Relaxed structures: Sc3In3Ga2N8

In Sc3In3Ga2N8, a fraction x of the Ga atoms was replaced by Al. Every composition used one cell of 16 atoms with 2 of these sites, and the atoms and the lattice relaxed.

Sc3In3Ga2N8 (P2/m), relaxed in r2SCAN+D3(BJ):
{"group": "P2/m", "cell": {"a": 5.458, "b": 6.353, "c": 5.523, "beta": 109.83}, "sites": [["Ga", "1a", 0, 0, 0], ["Ga", "1b", 0, 0.5, 0], ["In", "1g", 0.5, 0, 0.5], ["In", "2k", 0, 0.2512, 0.5], ["N", "2m", 0.2488, 0, 0.7625], ["N", "2n", 0.2597, 0.5, 0.7576], ["N", "4o", 0.2392, 0.2535, 0.2343], ["Sc", "1h", 0.5, 0.5, 0.5], ["Sc", "2j", 0.5, 0.2503, 0]]}

Sc3In3AlGaN8 (P2/m), relaxed in PBEsol:
{"group": "P2/m", "cell": {"a": 5.441, "b": 6.332, "c": 5.504, "beta": 109.79}, "sites": [["Al", "1a", 0, 0, 0], ["Ga", "1b", 0, 0.5, 0], ["In", "1g", 0.5, 0, 0.5], ["In", "2k", 0, 0.2506, 0.5], ["N", "2m", 0.243, 0, 0.7717], ["N", "2n", 0.2621, 0.5, 0.7572], ["N", "4o", 0.2374, 0.2494, 0.2314], ["Sc", "1h", 0.5, 0.5, 0.5], ["Sc", "2j", 0.5, 0.2494, 0]]}

Sc3In3AlGaN8 (P2/m), relaxed in r2SCAN+D3(BJ):
{"group": "P2/m", "cell": {"a": 5.439, "b": 6.326, "c": 5.498, "beta": 109.73}, "sites": [["Al", "1a", 0, 0, 0], ["Ga", "1b", 0, 0.5, 0], ["In", "1g", 0.5, 0, 0.5], ["In", "2k", 0, 0.2504, 0.5], ["N", "2m", 0.242, 0, 0.7708], ["N", "2n", 0.2597, 0.5, 0.7569], ["N", "4o", 0.2371, 0.2489, 0.2319], ["Sc", "1h", 0.5, 0.5, 0.5], ["Sc", "2j", 0.5, 0.2492, 0]]}

Sc3In3Al2N8 (P2/m), relaxed in PBEsol:
{"group": "P2/m", "cell": {"a": 5.418, "b": 6.306, "c": 5.475, "beta": 109.55}, "sites": [["Al", "1a", 0, 0, 0], ["Al", "1b", 0, 0.5, 0], ["In", "1g", 0.5, 0, 0.5], ["In", "2k", 0, 0.2517, 0.5], ["N", "2m", 0.2428, 0, 0.7705], ["N", "2n", 0.2557, 0.5, 0.7641], ["N", "4o", 0.2355, 0.2547, 0.2287], ["Sc", "1h", 0.5, 0.5, 0.5], ["Sc", "2j", 0.5, 0.2501, 0]]}

Sc3In3Al2N8 (P2/m), relaxed in r2SCAN+D3(BJ):
{"group": "P2/m", "cell": {"a": 5.416, "b": 6.299, "c": 5.469, "beta": 109.52}, "sites": [["Al", "1a", 0, 0, 0], ["Al", "1b", 0, 0.5, 0], ["In", "1g", 0.5, 0, 0.5], ["In", "2k", 0, 0.2515, 0.5], ["N", "2m", 0.242, 0, 0.7696], ["N", "2n", 0.2535, 0.5, 0.7636], ["N", "4o", 0.2351, 0.2541, 0.2291], ["Sc", "1h", 0.5, 0.5, 0.5], ["Sc", "2j", 0.5, 0.25, 0]]}
